Ba2AsCl (P4/mmm)

This crystal was modelled from Ca2AsCl (P4/mmm) by replacing Ca by Ba.

We optimised the atoms and lattice with plane-wave r2SCAN in VASP, keeping the symmetry. For comparison we relaxed it with the hybrid HSE06 (VASP), PBEsol (VASP) and the machine-learned potential PET-MAD-S 1.6.

Computing times, on virtual CPUs of a shared Intel Xeon server
Method | k-points | One run
r2SCAN (VASP) | 6×6×5 | not given
r2SCAN (GPAW) | 6×6×5 | 1.8 min on 2 CPUs
PBEsol (VASP) | 6×6×5 | not given
rSCAN (VASP) | 6×6×5 | not given
MS0 (VASP) | 6×6×5 | not given
HSE06 (VASP) | 6×6×6 | not given
r2SCAN0 (VASP) | 3×3×3 | not given
PET-MAD-S 1.6 | n/a | under 1 s on 1 CPU
One run is the wall time to compute the 4-atom cell from scratch, at fixed geometry with those k-points, plus any analysis of its bands, orbitals and charges, which differs between methods. HSE06 (VASP) takes its exact exchange from every second k-point along each axis. Semilocal runs correct the energies, forces and stresses of r2SCAN0 (VASP) for a coarse k-mesh, and a single run's time leaves them out.

Property | r2SCAN | HSE06 | PBEsol | PET-MAD-S 1.6
Band gap (eV) | 0.00 | 0.40 | 0.00 | n/a
Formation energy (eV/atom) | −1.937 | −1.819 | −1.672 | −1.981
Volume per atom (Å³) | 35.98 | 35.96 | 34.22 | 35.94
Bulk modulus (GPa) | n/a | n/a | 34 | 33
Shear modulus (GPa) | n/a | n/a | 20 | 22
Debye temperature from elasticity (K) | n/a | n/a | 210 | 222
Highest TO phonon at Γ (cm⁻¹) | 158 | n/a | 152 | 148

It has no band gap in r2SCAN. r2SCAN0 typically makes a semiconductor's gap 0.7 eV too wide. The hybrid r2SCAN0 in the program VASP disagrees on the band gap, giving 1.11 eV.

At 0 K, r2SCAN finds no imaginary vibration at the zone centre.

data_Ba2AsCl
_symmetry_space_group_name_H-M 'P4/mmm'
_symmetry_Int_Tables_number 123
_cell_length_a 4.716
_cell_length_b 4.716
_cell_length_c 6.472
_cell_angle_alpha 90
_cell_angle_beta 90
_cell_angle_gamma 90
loop_
_atom_site_label
_atom_site_fract_x
_atom_site_fract_y
_atom_site_fract_z
Cl1 0.5 0.5 0
Ba1 0 0 0
Ba2 0.5 0.5 0.5
As1 0 0 0.5